Relaxed structures: AlNbO4

A uniaxial stress strained AlNbO4 along [001]. Positive strain is tensile. Indices refer to the conventional cell of the ordered crystal (Cmmm). On the tetragonal axes of the simpler crystal in which Al and Nb aren't told apart, [001] is of the type <001>. The atoms and the rest of the lattice relaxed, so that the only stress is the imposed one.

AlNbO4 (Cmmm), relaxed in r2SCAN (VASP):
{"group": "Cmmm", "cell": {"a": 6.415, "b": 6.525, "c": 3.003}, "sites": [["Al", "2a", 0, 0, 0], ["Nb", "2c", 0, 0.5, 0.5], ["O", "4h", 0.1901, 0, 0.5], ["O", "4i", 0, 0.2959, 0]]}

AlNbO4 (Cmmm), +1% uniaxial strain along [001], relaxed in LDA (VASP):
{"group": "Cmmm", "cell": {"a": 6.332, "b": 6.415, "c": 2.99}, "sites": [["Al", "2a", 0, 0, 0], ["Nb", "2c", 0, 0.5, 0.5], ["O", "4h", 0.1919, 0, 0.5], ["O", "4i", 0, 0.2982, 0]]}

AlNbO4 (Cmmm), +1% uniaxial strain along [001], relaxed in PBE (GPAW):
{"group": "Cmmm", "cell": {"a": 6.426, "b": 6.555, "c": 3.024}, "sites": [["Al", "2a", 0, 0, 0], ["Nb", "2c", 0, 0.5, 0.5], ["O", "4h", 0.1927, 0, 0.5], ["O", "4i", 0, 0.3007, 0]]}

AlNbO4 (Cmmm), +1% uniaxial strain along [001], relaxed in r2SCAN (VASP):
{"group": "Cmmm", "cell": {"a": 6.408, "b": 6.491, "c": 3.033}, "sites": [["Al", "2a", 0, 0, 0], ["Nb", "2c", 0, 0.5, 0.5], ["O", "4h", 0.1902, 0, 0.5], ["O", "4i", 0, 0.2961, 0]]}

AlNbO4 (Cmmm), +2% uniaxial strain along [001], relaxed in LDA (VASP):
{"group": "Cmmm", "cell": {"a": 6.324, "b": 6.383, "c": 3.02}, "sites": [["Al", "2a", 0, 0, 0], ["Nb", "2c", 0, 0.5, 0.5], ["O", "4h", 0.1919, 0, 0.5], ["O", "4i", 0, 0.2985, 0]]}

AlNbO4 (Cmmm), +2% uniaxial strain along [001], relaxed in PBE (GPAW):
{"group": "Cmmm", "cell": {"a": 6.418, "b": 6.52, "c": 3.054}, "sites": [["Al", "2a", 0, 0, 0], ["Nb", "2c", 0, 0.5, 0.5], ["O", "4h", 0.1928, 0, 0.5], ["O", "4i", 0, 0.3007, 0]]}

AlNbO4 (Cmmm), +2% uniaxial strain along [001], relaxed in r2SCAN (VASP):
{"group": "Cmmm", "cell": {"a": 6.4, "b": 6.457, "c": 3.063}, "sites": [["Al", "2a", 0, 0, 0], ["Nb", "2c", 0, 0.5, 0.5], ["O", "4h", 0.1903, 0, 0.5], ["O", "4i", 0, 0.2963, 0]]}

AlNbO4 (Cmmm), +3% uniaxial strain along [001], relaxed in LDA (VASP):
{"group": "Cmmm", "cell": {"a": 6.316, "b": 6.35, "c": 3.05}, "sites": [["Al", "2a", 0, 0, 0], ["Nb", "2c", 0, 0.5, 0.5], ["O", "4h", 0.1919, 0, 0.5], ["O", "4i", 0, 0.2987, 0]]}

AlNbO4 (Cmmm), +3% uniaxial strain along [001], relaxed in PBE (GPAW):
{"group": "Cmmm", "cell": {"a": 6.41, "b": 6.486, "c": 3.084}, "sites": [["Al", "2a", 0, 0, 0], ["Nb", "2c", 0, 0.5, 0.5], ["O", "4h", 0.193, 0, 0.5], ["O", "4i", 0, 0.3008, 0]]}

AlNbO4 (Cmmm), +3% uniaxial strain along [001], relaxed in r2SCAN (VASP):
{"group": "Cmmm", "cell": {"a": 6.393, "b": 6.423, "c": 3.093}, "sites": [["Al", "2a", 0, 0, 0], ["Nb", "2c", 0, 0.5, 0.5], ["O", "4h", 0.1903, 0, 0.5], ["O", "4i", 0, 0.2965, 0]]}

AlNbO4 (Cmmm), +3% uniaxial strain along [001], other dimensions held, relaxed in LDA (VASP):
{"group": "Cmmm", "cell": {"a": 6.34, "b": 6.448, "c": 3.05}, "sites": [["Al", "2a", 0, 0, 0], ["Nb", "2c", 0, 0.5, 0.5], ["O", "4h", 0.1918, 0, 0.5], ["O", "4i", 0, 0.3, 0]]}

AlNbO4 (Cmmm), +3% uniaxial strain along [001], other dimensions held, relaxed in PBE (GPAW):
{"group": "Cmmm", "cell": {"a": 6.434, "b": 6.592, "c": 3.084}, "sites": [["Al", "2a", 0, 0, 0], ["Nb", "2c", 0, 0.5, 0.5], ["O", "4h", 0.1926, 0, 0.5], ["O", "4i", 0, 0.3025, 0]]}

AlNbO4 (Cmmm), +3% uniaxial strain along [001], other dimensions held, relaxed in r2SCAN (VASP):
{"group": "Cmmm", "cell": {"a": 6.415, "b": 6.525, "c": 3.093}, "sites": [["Al", "2a", 0, 0, 0], ["Nb", "2c", 0, 0.5, 0.5], ["O", "4h", 0.1901, 0, 0.5], ["O", "4i", 0, 0.2979, 0]]}
